Relaxed structures: InAl2P2As

Films of InAl2P2As with (11-20) faces were cut to different thicknesses. Each has the bulk's composition, and bare surfaces. Indices refer to the conventional cell of the ordered crystal (P3m1). The in-plane lattice was held at the bulk's, and all atoms relaxed.

The (11-20) surface of InAl2P2As (P3m1), 4.0 Å film, relaxed in PBEsol (GPAW):
12
Lattice="9.8358 0 0 0 6.952 0 0 0 15.0075" pbc="T T F"
P 4.351 0.978 6.189
As 7.481 3.306 6.247
P 0.859 5.588 6.407
Al 6.428 1.323 7.206
In 3.19 5.981 7.249
Al 9.658 3.679 7.274
Al 9.658 0.203 7.734
In 3.19 2.505 7.759
Al 6.428 4.799 7.802
P 0.859 2.112 8.6
P 4.351 4.454 8.818
As 7.481 6.782 8.761

The (11-20) surface of InAl2P2As (P3m1), 6.0 Å film, relaxed in PBEsol (GPAW):
18
Lattice="9.8358 0 0 0 6.952 0 0 0 17.015" pbc="T T F"
P 4.188 1.219 6.19
As 7.378 3.497 6.268
P 0.707 5.753 6.4
In 3.181 5.963 6.79
Al 6.413 1.346 6.875
Al 9.699 3.646 6.967
P 0.855 2.119 8.508
In 3.44 2.127 8.508
Al 6.724 4.4 8.508
P 4.341 4.494 8.508
Al 0.114 6.743 8.508
As 7.457 6.786 8.508
Al 9.699 3.646 10.048
Al 6.413 1.346 10.14
In 3.181 5.963 10.225
P 0.707 5.753 10.615
As 7.378 3.497 10.747
P 4.188 1.219 10.825

The (11-20) surface of InAl2P2As (P3m1), 8.0 Å film, relaxed in PBEsol (GPAW):
24
Lattice="9.8358 0 0 0 6.952 0 0 0 19.0226" pbc="T T F"
P 4.212 1.203 6.136
As 7.373 3.499 6.248
P 0.7 5.759 6.423
In 3.152 6.023 6.902
Al 6.389 1.391 6.971
Al 9.638 3.705 7.109
In 3.37 2.208 8.326
Al 6.641 4.496 8.376
Al 0.081 6.825 8.436
P 0.817 2.177 8.579
P 4.282 4.544 8.563
As 7.441 6.835 8.568
P 0.817 5.653 10.444
P 4.282 1.068 10.459
As 7.441 3.359 10.454
Al 6.641 1.02 10.646
Al 0.081 3.349 10.587
In 3.37 5.684 10.697
Al 9.638 0.229 11.913
In 3.152 2.547 12.121
Al 6.389 4.867 12.051
P 0.7 2.283 12.6
As 7.373 0.023 12.774
P 4.212 4.679 12.887
